Computed properties of Ir2PtCuAl4 (Pm)

The starting structure is that of CuAl3 (P4/mmm), with 1/3 of the Al replaced by Ir and 1/2 of the Cu replaced by Pt in one ordered arrangement.

How was it computed?
PBE: plane-wave DFT (VASP), gave the structure

Computing times, on virtual CPUs of a shared server
Method | k-points | One run
PBE (VASP) | 8×13×5 | 5.1 min on 2 CPUs
One run is the wall time to compute the 8-atom cell from scratch, at fixed geometry with those k-points, plus any analysis of its bands, orbitals and charges, which differs between methods.

The density of states is a broadened average over interpolated bands, and can be 20% or more from the value at the Fermi level itself. The k-mesh alone can make changes of about 3% in the density of states, so its trend here is hardly resolved.

Where are the atoms?
data_Ir2PtCuAl4
_symmetry_space_group_name_H-M 'Pm'
_symmetry_Int_Tables_number 6
_cell_length_a 5.379
_cell_length_b 2.897
_cell_length_c 7.74
_cell_angle_alpha 90
_cell_angle_beta 107.37
_cell_angle_gamma 90
loop_
_atom_site_label
_atom_site_fract_x
_atom_site_fract_y
_atom_site_fract_z
Al1 0.6307 0.5 0.7545
Al2 0.2675 0 0.488
Al3 0.1331 0.5 0.7558
Al4 0.8493 0.5 0.244
Cu1 0.4813 0 0.9958
Ir1 0.7954 0 0.516
Ir2 0.3667 0.5 0.257
Pt1 0.9761 0 0.9889

What does the calculation predict?
Method | Formation energy (eV/atom) | Volume per atom (Å³) | Density of states at E_F (states/eV per atom)
PBE | −0.524 | 14.39 | 0.46

It has no band gap in PBE. The machine-learned potential SevenNet-0 has no result, as it relaxes the parent to another structure.